Relaxed structures: In3As2Sb

Films of In3As2Sb with (100) faces were cut to different thicknesses. Each has the bulk's composition, and bare surfaces. Indices refer to the conventional cell of the ordered crystal (Imm2). On the cubic axes of the simpler crystal in which As and Sb aren't told apart, (100) is of the type {110}. The in-plane lattice was held at the bulk's, and all atoms relaxed.

The (100) surface of In3As2Sb (Imm2), 4.5 Å film, relaxed in PBE (VASP):
12
Lattice="13.4474 0 0 0 6.3291 0 0 0 15.2355" pbc="T T F"
Sb 6.724 3.408 5.999
As 2.204 3.393 6.306
As 11.244 3.393 6.306
In 4.412 4.548 7.241
In 9.036 4.548 7.241
In 0 4.445 7.386
In 6.724 1.28 7.85
In 2.312 1.383 7.995
In 11.135 1.383 7.995
As 4.52 0.229 8.93
As 8.927 0.229 8.93
Sb 0 0.243 9.237

The (100) surface of In3As2Sb (Imm2), 6.7 Å film, relaxed in PBE (VASP):
18
Lattice="13.4474 0 0 0 6.3291 0 0 0 17.4711" pbc="T T F"
Sb 6.724 3.124 6.136
As 2.261 3.129 6.288
As 11.187 3.129 6.288
In 0 4.388 6.885
In 4.395 4.576 6.924
In 9.052 4.576 6.924
Sb 0 0.238 8.736
As 4.471 0.237 8.736
As 8.977 0.237 8.736
In 6.724 1.792 8.736
In 2.333 1.934 8.736
In 11.114 1.934 8.736
In 4.395 4.576 10.547
In 9.052 4.576 10.547
In 0 4.388 10.586
As 2.261 3.129 11.183
As 11.187 3.129 11.183
Sb 6.724 3.124 11.335

The (100) surface of In3As2Sb (Imm2), 8.9 Å film, relaxed in PBE (VASP):
24
Lattice="13.4474 0 0 0 6.3291 0 0 0 19.7066" pbc="T T F"
Sb 6.724 3.169 6.054
As 2.25 3.128 6.28
As 11.197 3.128 6.28
In 0 4.339 7.015
In 4.391 4.499 7.052
In 9.056 4.499 7.052
In 6.724 1.627 8.489
In 2.324 1.808 8.617
In 11.123 1.808 8.617
As 4.466 0.164 8.808
As 8.981 0.164 8.808
Sb 0 0.148 8.854
As 2.258 3.328 10.899
Sb 6.724 3.312 10.852
As 11.19 3.328 10.899
In 4.399 4.972 11.089
In 9.048 4.972 11.089
In 0 4.792 11.218
In 6.724 1.174 12.692
In 2.333 1.334 12.655
In 11.115 1.334 12.655
As 4.473 6.293 13.427
As 8.974 6.293 13.427
Sb 0 0.005 13.653
